Relaxed structures: Hf5Ru4Zn

Films of Hf5Ru4Zn were cut with (110) or (101) faces. Each has the bulk's composition, and bare surfaces. Indices refer to the conventional cell of the ordered crystal (P4/mmm). On the cubic axes of the simpler crystal in which Zn and Ru aren't told apart, (110) is of the type {110} and (101) is of the type {510}. The in-plane lattice was held at the bulk's, and all atoms relaxed.

The (110) surface of Hf5Ru4Zn (P4/mmm), 9.1 Å film, relaxed in r2SCAN:
40
Lattice="16.3109 0 0 0 4.5663 0 0 0 19.8117" pbc="T T F"
Hf 6.331 2.283 6.427
Hf 9.98 2.283 6.427
Zn 8.155 0 6.486
Hf 0 2.283 6.473
Hf 3.21 2.283 6.465
Hf 13.101 2.283 6.465
Ru 1.619 0 6.646
Ru 4.881 0 6.637
Ru 11.43 0 6.637
Ru 14.692 0 6.646
Hf 0 0 8.748
Hf 3.224 0 8.747
Hf 6.449 0 8.731
Hf 9.862 0 8.731
Hf 13.087 0 8.747
Ru 4.885 2.283 8.742
Zn 8.155 2.283 8.728
Ru 11.426 2.283 8.742
Ru 1.628 2.283 8.761
Ru 14.683 2.283 8.761
Ru 1.628 0 11.051
Ru 4.885 0 11.07
Zn 8.155 0 11.083
Ru 11.426 0 11.07
Ru 14.683 0 11.051
Hf 0 2.283 11.064
Hf 3.224 2.283 11.064
Hf 6.449 2.283 11.08
Hf 9.862 2.283 11.08
Hf 13.087 2.283 11.064
Ru 1.619 2.283 13.166
Ru 4.881 2.283 13.174
Ru 11.43 2.283 13.174
Ru 14.692 2.283 13.166
Hf 0 0 13.339
Hf 3.21 0 13.347
Hf 13.101 0 13.347
Zn 8.155 2.283 13.326
Hf 6.331 0 13.385
Hf 9.98 0 13.385

The (110) surface of Hf5Ru4Zn (P4/mmm), 9.1 Å film, relaxed in PBEsol:
40
Lattice="16.1748 0 0 0 4.5405 0 0 0 19.8117" pbc="T T F"
Zn 8.087 0 6.496
Hf 0 2.27 6.494
Hf 3.187 2.27 6.487
Hf 6.29 2.27 6.451
Hf 9.885 2.27 6.451
Hf 12.988 2.27 6.487
Ru 1.608 0 6.666
Ru 4.845 0 6.656
Ru 11.33 0 6.656
Ru 14.567 0 6.666
Hf 6.404 0 8.74
Hf 9.771 0 8.74
Ru 4.848 2.27 8.748
Zn 8.087 2.27 8.734
Ru 11.327 2.27 8.748
Hf 0 0 8.757
Hf 3.201 0 8.757
Hf 12.974 0 8.757
Ru 1.616 2.27 8.766
Ru 14.559 2.27 8.766
Ru 1.616 0 11.046
Ru 14.559 0 11.046
Ru 4.848 0 11.063
Zn 8.087 0 11.078
Ru 11.327 0 11.063
Hf 0 2.27 11.055
Hf 3.201 2.27 11.055
Hf 6.404 2.27 11.072
Hf 9.771 2.27 11.072
Hf 12.974 2.27 11.055
Ru 1.608 2.27 13.145
Ru 14.567 2.27 13.145
Ru 4.845 2.27 13.156
Ru 11.33 2.27 13.156
Hf 0 0 13.318
Hf 3.187 0 13.325
Hf 12.988 0 13.325
Zn 8.087 2.27 13.315
Hf 6.29 0 13.36
Hf 9.885 0 13.36

The (101) surface of Hf5Ru4Zn (P4/mmm), 12.6 Å film, relaxed in r2SCAN:
40
Lattice="16.6274 0 0 0 3.2289 0 0 0 24.9729" pbc="T T F"
Hf 9.561 0 6.721
Ru 1.237 1.614 6.737
Zn 7.361 1.614 7.236
Hf 12.793 0 7.269
Ru 4.538 1.614 7.37
Hf 16.091 0 7.667
Hf 2.596 0 8.321
Ru 10.946 1.614 8.373
Hf 5.745 0 8.941
Ru 14.073 1.614 8.942
Hf 8.934 0 9.609
Ru 0.618 1.614 9.636
Hf 12.169 0 10.341
Ru 3.842 1.614 10.322
Hf 15.361 0 10.882
Zn 6.999 1.614 10.942
Hf 1.905 0 11.497
Ru 10.288 1.614 11.535
Hf 5.041 0 12.176
Ru 13.476 1.614 12.185
Hf 8.431 0 12.797
Ru 16.624 1.614 12.787
Ru 3.184 1.614 13.438
Hf 11.568 0 13.476
Zn 6.473 1.614 14.031
Hf 14.738 0 14.091
Hf 1.304 0 14.632
Ru 9.631 1.614 14.651
Ru 12.854 1.614 15.337
Hf 4.539 0 15.364
Hf 7.728 0 16.032
Ru 16.027 1.614 16.031
Ru 2.526 1.614 16.6
Hf 10.876 0 16.652
Hf 14.009 0 17.306
Ru 8.934 1.614 17.602
Hf 0.679 0 17.704
Zn 6.112 1.614 17.737
Ru 12.236 1.614 18.236
Hf 3.912 0 18.252

The (101) surface of Hf5Ru4Zn (P4/mmm), 12.6 Å film, relaxed in PBEsol:
40
Lattice="16.4904 0 0 0 3.2106 0 0 0 24.9729" pbc="T T F"
Hf 9.482 0 6.769
Ru 1.232 1.605 6.783
Zn 7.247 1.605 7.203
Hf 12.681 0 7.292
Ru 4.499 1.605 7.402
Hf 15.944 0 7.694
Hf 2.574 0 8.357
Ru 10.849 1.605 8.405
Hf 5.709 0 8.963
Ru 13.959 1.605 8.968
Hf 8.861 0 9.63
Ru 0.611 1.605 9.653
Ru 3.816 1.605 10.336
Hf 12.069 0 10.351
Hf 15.231 0 10.892
Zn 6.93 1.605 10.954
Hf 1.886 0 11.505
Ru 10.205 1.605 11.544
Hf 4.996 0 12.187
Ru 13.366 1.605 12.19
Hf 8.365 0 12.786
Ru 16.486 1.605 12.783
Ru 3.156 1.605 13.429
Hf 11.475 0 13.468
Zn 6.431 1.605 14.019
Hf 14.621 0 14.081
Hf 1.293 0 14.622
Ru 9.545 1.605 14.637
Hf 4.5 0 15.343
Ru 12.75 1.605 15.32
Hf 7.653 0 16.01
Ru 15.893 1.605 16.005
Hf 10.787 0 16.616
Ru 2.512 1.605 16.568
Hf 13.908 0 17.279
Ru 8.863 1.605 17.571
Hf 0.68 0 17.681
Zn 6.114 1.605 17.77
Hf 3.88 0 18.204
Ru 12.129 1.605 18.19
